Computed properties of Mg6O5Se (C2/m)

Mg6O5Se was modelled from Mg6S5Se (C2/m) by replacing S by O.

The geometry is from HSE06 (VASP, 520 eV cutoff) under symmetry constraints. Single-point runs followed with the hybrid DD-RSH-CAM (VASP). Values from r2SCAN (VASP) and the machine-learned potential MACE-MPA-0 follow a separate relaxation.

Computing times, on virtual CPUs of a shared Intel Xeon server
Method | k-points | One run
HSE06 (VASP) | 3×3×3 | 7.3 min on 2 CPUs
r2SCAN (VASP) | 5×5×5 | 4.5 min on 1 CPU
DD-RSH-CAM (VASP) | 3×3×3 | 3.8 min on 4 CPUs
HSE06+BSE (VASP) | 6×6×5 | 17 min on 16 CPUs
MACE-MPA-0 | n/a | under 1 s on 1 CPU
One run is the wall time to compute the 12-atom cell from scratch, at fixed geometry with those k-points, plus any analysis of its bands, orbitals and charges, which differs between methods. One run of DD-RSH-CAM (VASP) leaves out the run for its permittivity. Semilocal runs correct the energies, forces and stresses of HSE06 (VASP) for a coarse k-mesh, and a single run's time leaves them out. The time of a method with +BSE in its name includes its semilocal bands and screening, but not the run whose gap it borrows.

DD-RSH-CAM is a range-separated dielectric-dependent hybrid on PBE, with full exact exchange at short range and a share 1/ε∞ at long range. Its range is here the published mean, and isn't fitted. By the cell's electronic permittivity in PBEsol, 1/ε∞ is 25.8%. The HSE06 k-mesh is coarse, which can put its gap about 0.1 eV off.

The crystal is monoclinic (C2/m). Its primitive cell in POSCAR format:
Mg6O5Se
1.0
2.7405 -4.7726 0.005
2.7405 4.7726 0.005
-1.8196 0 5.1127
Mg O Se
6 5 1
Direct
0.2768 0.2768 0.723
0.7232 0.7232 0.277
0.9124 0.5381 0.7463
0.0876 0.4619 0.2537
0.4619 0.0876 0.2537
0.5381 0.9124 0.7463
0.5 0.5 0.5
0.6675 0.3325 0
0.3325 0.6675 0
0.8277 0.1723 0.5
0.1723 0.8277 0.5
0 0 0

Mg has 5 O at 1.99 to 2.33 and 1 Se at 2.44 to 2.47 Å.

At 0 K, PBEsol in the program VASP finds a vibration that is very soft or unstable.

Property | HSE06 | r2SCAN | MACE-MPA-0 | DD-RSH-CAM
Band gap (eV) | 4.21 | 3.66 | n/a | 5.28
Formation energy (eV/atom) | −2.358 | −2.519 | −2.337 | n/a
Volume per atom (Å³) | 11.15 | 11.14 | 11.44 | n/a
Bulk modulus (GPa) | 127 | 129 | 112 | n/a
Harmonic-mean electron mass (m_e) | n/a | 0.310 | n/a | n/a
Shear modulus (GPa) | 69 | 73 | 62 | n/a
Debye temperature from elasticity (K) | 635 | 650 | 601 | n/a

In HSE06 the gap is direct; the valence edge is mainly Se p and O p; the conduction edge is mainly Mg s and O s. Excitons were added by the Bethe-Salpeter equation (HSE06+BSE, in VASP), on PBEsol bands moved rigidly to the gap of HSE06. The equation's k-mesh and limited bands can put its refractive index 5% off, or 10% near the absorption edge. HSE06's gap is often 1 to 3 eV too narrow in a wide-gap crystal, and about 1 eV in a thin film, which puts the excitons too low by as much, and an index up to 15% too high. In HSE06+BSE, the mean refractive index at 589 nm is 2.07.